Relaxed structures: ScIn3Al2N6

One point defect at a time was put into ScIn3Al2N6: N vacancy (site 2 of 6); In vacancy (site 2 of 3). The perfect cell has 36 atoms. Its lattice was held, and the atoms relaxed.

A neutral N vacancy (site 2 of 6) in ScIn3Al2N6 (P3m1), 36-atom cell, relaxed in PBEsol (Quantum ESPRESSO):
{"group": "P31m", "cell": {"a": 5.854, "c": 16.398}, "sites": [["Al", "1a", 0, 0, 0.9909], ["Al", "2b", "1/3", "2/3", 0.0075], ["Al", "3c", 0, 0.3334, 0.4967], ["In", "1a", 0, 0, 0.6593], ["In", "2b", "1/3", "2/3", 0.6584], ["In", "3c", 0, 0.3059, 0.166], ["In", "3c", 0, 0.3355, 0.8384], ["N", "1a", 0, 0, 0.465], ["N", "1a", 0, 0, 0.7921], ["N", "2b", "1/3", "2/3", 0.1219], ["N", "2b", "1/3", "2/3", 0.4647], ["N", "2b", "1/3", "2/3", 0.7906], ["N", "3c", 0, 0.3302, 0.9761], ["N", "3c", 0, 0.3328, 0.6114], ["N", "3c", 0, 0.3336, 0.2977], ["Sc", "1a", 0, 0, 0.3371], ["Sc", "2b", "1/3", "2/3", 0.3363]]}
